Monoclinic Li6TiV2F18 from first principles

The starting structure is that of Na2TiF6 (P321), with the Ti on one of its sites replaced by V, and Na replaced by Li.

VASP relaxed the atoms and the lattice in PBE+U, with PBE PAW potentials (Li_sv, F, Ti_pv, V_pv), a 520 eV cutoff, Gaussian smearing of 0.05 eV, U = 3.25 eV on V d and 3×3×5 k-points along the computed cell's own vectors. r2SCAN was run once at that geometry, with no U, from the same starting spins. The spins are collinear and spin–orbit coupling is left out, so no moment has an orbital part. An atom's moment is the part within a sphere round it, so the atoms' moments needn't add up to the cell's. In a test, such moments on V to Ni lay typically 0.2 to 0.4 μB from measured ordered moments. In a test, a search of spin orders like the one below ended with antiparallel spins for three in four known antiferromagnets, and with parallel ones for seven in eight ferromagnets.

Computing times, on virtual CPUs of a shared server
Method | k-points | Work | Runs | Total CPU time
PBE+U (VASP) | 3×3×5 | 1 cell of 27 atoms, relaxed | 21 | 21 h
r2SCAN (VASP) | 3×3×5 | 1 cell of 27 atoms, fixed geometry | 1 | 2.6 h
A total includes any relaxation, mostly from another method's geometry, and further runs for band edges, spin states, other properties or references, whose cells and meshes can differ.

The PBE+U formation energy is against the pure elements, each relaxed by the same method but with no U on V. It includes the fitted corrections of Wang et al. (2021) that the Materials Project uses: −0.462 eV for each F and −1.700 eV for each V. In a test on known compounds, such values lay typically 0.05 eV per atom from measured enthalpies, and over 0.18 in one case of ten. It doesn't show whether the crystal is stable against other compounds.

The crystal is monoclinic (C2). Its 27-atom cell in JSON:
{"lattice_angstrom": [[8.7943, 0.0, 0.0], [-4.3972, 7.389, -0.0594], [0.0, -0.0373, 4.7252]], "species": ["Li", "Li", "Li", "Li", "Li", "Li", "F", "F", "F", "F", "F", "F", "F", "F", "F", "F", "F", "F", "F", "F", "F", "F", "F", "F", "Ti", "V", "V"], "fractional": [[0.6378, 0.9995, 0.9986], [0.385, 0.3567, 0.0216], [0.2782, 0.9995, 0.4986], [0.9923, 0.3012, 0.4917], [0.6905, 0.6977, 0.5055], [0.0278, 0.6422, 0.9755], [0.4509, 0.2224, 0.2971], [0.21, 0.1174, 0.7875], [0.4488, 0.5687, 0.2673], [0.2319, 0.4685, 0.7066], [0.1253, 0.5487, 0.2532], [0.7882, 0.8946, 0.2164], [0.092, 0.8815, 0.2097], [0.9017, 0.796, 0.7545], [0.1051, 0.2029, 0.2427], [0.2279, 0.7765, 0.7], [0.893, 0.1043, 0.7807], [0.5761, 0.4503, 0.7439], [0.4261, 0.8675, 0.253], [0.7628, 0.5304, 0.2905], [0.5581, 0.1315, 0.7441], [0.8796, 0.4303, 0.7299], [0.7604, 0.2157, 0.2887], [0.5442, 0.7832, 0.7084], [0.9962, 0.9995, 0.9986], [0.6664, 0.331, 0.5156], [0.3348, 0.6679, 0.4815]]}

Spin moments in μB, in the same order of atoms:
PBE+U: 0.00 0.00 0.00 0.00 0.00 0.00 0.01 0.00 0.01 −0.02 0.01 0.00 0.00 0.00 0.00 0.01 0.00 0.01 −0.02 −0.02 −0.02 0.01 0.00 0.00 0.00 0.98 0.98
r2SCAN: 0.00 0.00 0.00 0.00 0.00 0.00 0.02 0.00 0.01 −0.03 0.02 0.00 0.00 0.00 0.00 0.02 0.00 0.02 −0.03 −0.03 −0.03 0.01 0.01 0.01 0.00 0.97 0.97

Property | Method and value
Net spin moment of the 27-atom cell | PBE+U gives 2.00 μB, r2SCAN gives 2.00 μB
Formation energy | PBE+U gives −3.288 eV/atom
Volume | PBE+U gives 11.37 Å³ per atom

In PBE+U the state given has parallel spins, and a gap at the computed k-points. Its spins started with sizes of 0.6 μB on Ti and 3 μB on V. The crystal was first relaxed from a start with parallel spins, and one other pattern of signs was then tried at that geometry. The first state was taken further. The other had antiparallel spins that cancel, and lay 15 meV per atom of V above it. An order that wasn't tried may lie lower. While the symmetry was kept, the lowest of these states had partly filled d levels and no gap. So it was relaxed again with no symmetry, which lets the d orbitals fill otherwise. That lowered it by 39 meV per atom, and gave the structure and values here. The orders weren't compared again. Any distortions of under 0.02 Å were then averaged out. The crystal started in the space group P321 and ended in C2. That change may belong to this one state at 0 K, and need not be seen in a sample.